Relaxed structures: Sr2Rh5Ge4

In Sr2Rh5Ge4, one Ge atom in 12 was replaced by Al, Sn or Sb. All runs used one cell of 33 atoms, in which the atoms and the lattice relaxed.

Sr2Rh5Ge4 (Fmmm), relaxed in r2SCAN:
{"group": "Fmmm", "cell": {"a": 5.783, "b": 10.11, "c": 14.225}, "sites": [["Ge", "16m", 0, 0.1616, 0.1283], ["Rh", "4a", 0, 0, 0], ["Rh", "8e", 0.25, 0.25, 0], ["Rh", "8f", 0.25, 0.25, 0.25], ["Sr", "8i", 0, 0, 0.3705]]}

Sr2Rh5Ge4 (Fmmm), relaxed in PBEsol:
{"group": "Fmmm", "cell": {"a": 5.728, "b": 9.964, "c": 14.274}, "sites": [["Ge", "16m", 0, 0.1609, 0.1286], ["Rh", "4a", 0, 0, 0], ["Rh", "8e", 0.25, 0.25, 0], ["Rh", "8f", 0.25, 0.25, 0.25], ["Sr", "8i", 0, 0, 0.372]]}

Sr2Rh5Ge4 (Fmmm), relaxed in HSE06:
{"group": "Fmmm", "cell": {"a": 5.786, "b": 10.055, "c": 14.203}, "sites": [["Ge", "16m", 0, 0.1632, 0.1276], ["Rh", "4a", 0, 0, 0], ["Rh", "8e", 0.25, 0.25, 0], ["Rh", "8f", 0.25, 0.25, 0.25], ["Sr", "8i", 0, 0, 0.3712]]}

Al substituting for Ge in Sr2Rh5Ge4 (Fmmm), 1 in 12, relaxed in r2SCAN:
33
Lattice="0 -5.0524 -7.1116 0 -5.0501 7.11 -8.6826 5.0513 0.0008" pbc="T T T"
Rh -1.459 -2.536 -3.645
Rh -7.244 -2.494 -3.452
Rh -4.333 -2.494 -3.452
Sr -5.788 -5.042 -1.851
Ge -5.788 1.55 -1.855
Ge -0.085 -8.449 -1.802
Ge -2.802 -6.699 -1.837
Sr 0 -5.049 -1.845
Ge -2.809 -3.398 -1.801
Ge -5.788 -1.572 -1.8
Ge -0.092 -1.648 -1.836
Sr -2.894 0.003 -1.844
Rh -7.233 2.522 -0.126
Rh -2.892 -5.064 -0.003
Rh -7.232 -2.526 -0.04
Rh -4.345 -2.526 -0.04
Rh -5.788 0.01 0.047
Rh -0.002 -0.013 -0.002
Rh -1.453 -7.578 0.103
Rh -1.441 -2.526 0.104
Ge -3.039 -6.744 1.802
Sr -0.032 -5.07 1.835
Sr -5.788 -5.012 1.833
Ge -8.617 -3.432 1.82
Ge -2.96 -3.432 1.82
Ge -5.788 -1.604 1.849
Sr -2.862 -0.019 1.836
Al -5.788 1.739 1.83
Ge -8.538 3.359 1.804
Rh -1.435 -2.535 3.466
Rh -7.241 -2.531 3.597
Rh -4.336 -2.531 3.597
Rh -4.344 -2.529 6.984

Al substituting for Ge in Sr2Rh5Ge4 (Fmmm), 1 in 12, relaxed in PBEsol:
33
Lattice="0 -4.9852 -7.1335 0 -4.9781 7.1285 -8.6022 4.9816 0.0025" pbc="T T T"
Rh -1.442 -2.5 -3.665
Rh -7.179 -2.46 -3.467
Rh -4.291 -2.46 -3.467
Ge -5.735 1.525 -1.86
Ge -0.093 -8.333 -1.816
Ge -2.771 -6.607 -1.846
Sr -5.735 -4.972 -1.839
Ge -2.775 -3.351 -1.814
Ge -0.097 -1.626 -1.843
Ge -5.735 -1.545 -1.812
Sr -8.6 0.002 -1.826
Sr -2.87 0.002 -1.826
Rh -7.165 2.488 -0.115
Rh -2.865 -4.993 -0.012
Rh -7.165 -2.493 -0.042
Rh -4.305 -2.493 -0.042
Rh -5.735 0.008 0.042
Rh -0.003 -0.011 -0.01
Rh -1.438 -7.473 0.109
Rh -1.429 -2.491 0.111
Ge -3.008 -6.631 1.81
Sr -0.03 -4.998 1.819
Sr -5.735 -4.949 1.816
Ge -8.529 -3.398 1.829
Ge -2.941 -3.398 1.829
Sr -2.838 -0.017 1.821
Al -5.735 1.694 1.847
Ge -8.462 3.332 1.815
Ge -5.735 -1.582 1.854
Rh -1.425 -2.497 3.466
Rh -7.173 -2.493 3.607
Rh -4.296 -2.493 3.607
Rh -4.304 -2.49 7.013

Al substituting for Ge in Sr2Rh5Ge4 (Fmmm), 1 in 12, relaxed in HSE06:
33
Lattice="0 -5.022 -7.1035 0 -5.0203 7.1023 -8.69 5.0212 0.0006" pbc="T T T"
Rh -1.445 -2.518 -3.708
Rh -7.258 -2.465 -3.429
Rh -4.329 -2.465 -3.429
Ge -0.16 -8.349 -1.794
Ge -2.738 -6.717 -1.807
Sr -5.793 -5.011 -1.843
Ge -2.737 -3.328 -1.793
Ge -0.159 -1.696 -1.806
Ge -5.793 -1.533 -1.811
Sr -8.685 0.001 -1.833
Sr -2.901 0.001 -1.833
Ge -5.793 1.539 -1.818
Rh -7.228 -2.526 -0.106
Rh -4.359 -2.526 -0.106
Rh -7.242 2.508 -0.133
Rh -2.896 -5.031 -0.023
Rh -5.793 -0.003 0.07
Rh -1.447 -7.529 0.177
Rh -1.45 -2.508 0.178
Ge -3.064 -6.699 1.793
Sr -5.793 -4.995 1.823
Sr -0.031 -5.031 1.836
Ge -8.555 -3.383 1.794
Ge -3.032 -3.383 1.794
Ge -5.793 -1.681 1.82
Sr -2.866 -0.01 1.837
Al -5.793 1.747 1.829
Ge -8.522 3.344 1.794
Rh -1.451 -2.517 3.395
Rh -7.24 -2.525 3.637
Rh -4.347 -2.525 3.637
Rh -4.345 -2.512 6.97
Rh 0 -5.03 7.08

Sn substituting for Ge in Sr2Rh5Ge4 (Fmmm), 1 in 12, relaxed in r2SCAN:
33
Lattice="0 -5.1005 -7.2071 0 -5.0103 7.1439 -8.7056 5.0554 0.0316" pbc="T T T"
Rh -1.446 -2.554 -3.773
Rh -7.318 -2.482 -3.389
Rh -4.29 -2.482 -3.389
Ge -2.717 -6.732 -1.894
Sr -5.804 -5.052 -1.9
Ge -0.184 -1.677 -1.863
Sr -8.692 0.007 -1.858
Sr -2.916 0.007 -1.858
Ge -5.804 1.526 -1.853
Ge -0.208 -8.412 -1.838
Ge -2.694 -3.357 -1.806
Ge -5.804 -1.526 -1.842
Rh -7.267 2.552 -0.203
Rh -7.242 -2.559 -0.146
Rh -4.365 -2.559 -0.146
Rh -2.901 -5.069 -0.034
Rh -5.804 -0.038 0.031
Rh -0.001 -0.013 -0.003
Rh -1.462 -7.588 0.144
Rh -1.44 -2.533 0.176
Ge -3.098 -6.76 1.766
Sr -0.083 -5.083 1.834
Sr -5.804 -5 1.831
Ge -8.563 -3.389 1.798
Ge -3.045 -3.389 1.798
Ge -5.804 -1.728 1.808
Ge -8.51 3.351 1.829
Sr -2.819 -0.027 1.865
Sn -5.804 1.704 1.905
Rh -1.456 -2.509 3.403
Rh -7.261 -2.506 3.668
Rh -4.347 -2.506 3.668
Rh -4.341 -2.458 6.941

Sn substituting for Ge in Sr2Rh5Ge4 (Fmmm), 1 in 12, relaxed in PBEsol:
33
Lattice="0 -5.0398 -7.2123 0 -4.9471 7.1465 -8.6296 4.9935 0.0329" pbc="T T T"
Rh -1.43 -2.522 -3.772
Rh -7.255 -2.452 -3.395
Rh -4.251 -2.452 -3.395
Ge -0.207 -8.326 -1.85
Ge -2.699 -6.636 -1.901
Sr -5.753 -4.989 -1.883
Ge -0.177 -1.642 -1.868
Ge -5.753 -1.493 -1.852
Ge -5.753 1.499 -1.859
Ge -2.67 -3.332 -1.818
Sr -8.613 0.006 -1.837
Sr -2.893 0.006 -1.837
Rh -7.2 2.519 -0.19
Rh -7.179 -2.528 -0.148
Rh -4.327 -2.528 -0.148
Rh -2.876 -5.006 -0.035
Rh -5.753 -0.035 0.031
Rh -0.001 -0.013 -0.002
Rh -1.449 -7.495 0.133
Rh -1.428 -2.502 0.166
Ge -3.065 -6.661 1.773
Sr -0.08 -5.019 1.811
Sr -5.753 -4.946 1.81
Ge -8.485 -3.36 1.804
Ge -3.021 -3.36 1.804
Ge -5.753 -1.705 1.809
Sr -2.796 -0.026 1.844
Ge -8.441 3.325 1.839
Sn -5.753 1.665 1.92
Rh -1.446 -2.476 3.408
Rh -7.198 -2.469 3.667
Rh -4.308 -2.469 3.667
Rh -4.306 -2.428 6.956

Sn substituting for Ge in Sr2Rh5Ge4 (Fmmm), 1 in 12, relaxed in HSE06:
33
Lattice="0 -5.0721 -7.2003 0 -4.9773 7.1335 -8.7133 5.0247 0.0334" pbc="T T T"
Rh -1.444 -2.539 -3.804
Rh -7.319 -2.464 -3.375
Rh -4.299 -2.464 -3.375
Ge -2.678 -6.739 -1.876
Sr -5.809 -5.023 -1.894
Ge -0.246 -8.315 -1.827
Ge -2.658 -3.29 -1.794
Ge -0.226 -1.714 -1.842
Ge -5.809 -1.52 -1.832
Sr -8.698 0.007 -1.848
Sr -2.92 0.007 -1.848
Ge -5.809 1.523 -1.836
Rh -7.243 -2.55 -0.168
Rh -4.375 -2.55 -0.168
Rh -7.27 2.54 -0.213
Rh -2.908 -5.036 -0.054
Rh -5.809 -0.038 0.036
Rh -1.46 -7.541 0.181
Rh -1.444 -2.516 0.215
Ge -3.114 -6.73 1.75
Sr -5.809 -4.974 1.819
Sr -0.088 -5.048 1.837
Ge -8.544 -3.351 1.782
Ge -3.074 -3.351 1.782
Ge -5.809 -1.758 1.787
Ge -8.504 3.319 1.817
Sr -2.817 -0.023 1.87
Sn -5.809 1.718 1.891
Rh -1.46 -2.492 3.363
Rh -7.262 -2.495 3.679
Rh -4.356 -2.495 3.679
Rh -4.347 -2.437 6.921
Rh -8.709 0.037 7.146

Sb substituting for Ge in Sr2Rh5Ge4 (Fmmm), 1 in 12, relaxed in r2SCAN:
33
Lattice="0 -5.1122 -7.2073 0 -5.0088 7.1349 -8.7045 5.0605 0.0362" pbc="T T T"
Rh -1.437 -2.559 -3.798
Rh -7.299 -2.482 -3.398
Rh -4.307 -2.482 -3.398
Ge -0.228 -8.401 -1.855
Ge -2.696 -6.769 -1.886
Sr -5.803 -5.067 -1.916
Sr -8.702 -0.001 -1.86
Sr -2.904 -0.001 -1.86
Ge -2.674 -3.341 -1.819
Ge -0.205 -1.709 -1.85
Ge -5.803 -1.487 -1.848
Ge -5.803 1.508 -1.832
Rh -7.235 -2.565 -0.184
Rh -4.371 -2.565 -0.184
Rh -7.256 2.554 -0.185
Rh -2.909 -5.068 -0.059
Rh -5.803 -0.051 0.084
Rh -1.458 -7.593 0.161
Rh -1.444 -2.533 0.197
Ge -3.072 -6.728 1.763
Sr -0.072 -5.074 1.849
Sr -5.803 -5.024 1.813
Ge -8.535 -3.38 1.785
Ge -3.071 -3.38 1.785
Ge -5.803 -1.804 1.796
Ge -8.534 3.393 1.836
Sr -2.829 -0.013 1.885
Sb -5.803 1.717 1.896
Rh -1.465 -2.507 3.373
Rh -7.255 -2.52 3.687
Rh -4.351 -2.52 3.687
Rh -4.35 -2.455 6.95
Rh -8.697 0.045 7.148

Sb substituting for Ge in Sr2Rh5Ge4 (Fmmm), 1 in 12, relaxed in PBEsol:
33
Lattice="0 -5.049 -7.2066 0 -4.9491 7.1358 -8.628 4.9991 0.0354" pbc="T T T"
Rh -1.424 -2.528 -3.79
Rh -7.236 -2.457 -3.403
Rh -4.268 -2.457 -3.403
Ge -0.221 -8.321 -1.862
Ge -2.681 -6.666 -1.892
Sr -5.752 -5.004 -1.894
Ge -0.195 -1.667 -1.857
Ge -5.752 -1.459 -1.857
Ge -2.655 -3.322 -1.826
Sr -8.621 -0.001 -1.838
Sr -2.883 -0.001 -1.839
Ge -5.752 1.484 -1.842
Rh -7.173 -2.532 -0.178
Rh -4.331 -2.532 -0.178
Rh -7.19 2.522 -0.175
Rh -2.883 -5.007 -0.054
Rh -1.446 -7.502 0.149
Rh -5.752 -0.045 0.076
Rh -1.43 -2.503 0.185
Ge -3.044 -6.633 1.773
Sr -5.752 -4.965 1.794
Sr -0.071 -5.014 1.826
Ge -8.461 -3.356 1.793
Ge -3.043 -3.356 1.793
Ge -5.752 -1.769 1.8
Ge -8.46 3.365 1.844
Sr -2.805 -0.015 1.861
Sb -5.752 1.682 1.906
Rh -1.452 -2.478 3.382
Rh -7.194 -2.481 3.682
Rh -4.31 -2.481 3.682
Rh -4.314 -2.427 6.961
Rh -8.621 0.042 7.153

Sb substituting for Ge in Sr2Rh5Ge4 (Fmmm), 1 in 12, relaxed in HSE06:
33
Lattice="0 -5.0771 -7.1965 0 -4.9773 7.1264 -8.7128 5.0272 0.0351" pbc="T T T"
Rh -1.44 -2.541 -3.815
Rh -7.299 -2.465 -3.388
Rh -4.318 -2.465 -3.388
Ge -2.671 -6.762 -1.866
Sr -5.809 -5.033 -1.905
Sr -8.711 0 -1.855
Sr -2.906 0 -1.855
Ge -0.252 -8.309 -1.838
Ge -2.652 -3.282 -1.803
Ge -0.234 -1.735 -1.831
Ge -5.809 -1.498 -1.824
Ge -5.809 1.511 -1.82
Rh -7.243 -2.549 -0.191
Rh -4.375 -2.549 -0.191
Rh -7.263 2.536 -0.194
Rh -2.912 -5.034 -0.071
Rh -5.809 -0.042 0.09
Rh -1.457 -7.543 0.19
Rh -1.448 -2.516 0.225
Ge -3.087 -6.699 1.75
Sr -5.809 -4.989 1.8
Sr -0.073 -5.04 1.847
Ge -8.528 -3.344 1.774
Ge -3.089 -3.344 1.774
Ge -5.809 -1.82 1.78
Ge -8.531 3.356 1.82
Sr -2.831 -0.012 1.882
Sb -5.809 1.742 1.875
Rh -1.464 -2.491 3.346
Rh -7.259 -2.51 3.693
Rh -4.358 -2.51 3.693
Rh -4.354 -2.442 6.933
Rh -8.705 0.044 7.126
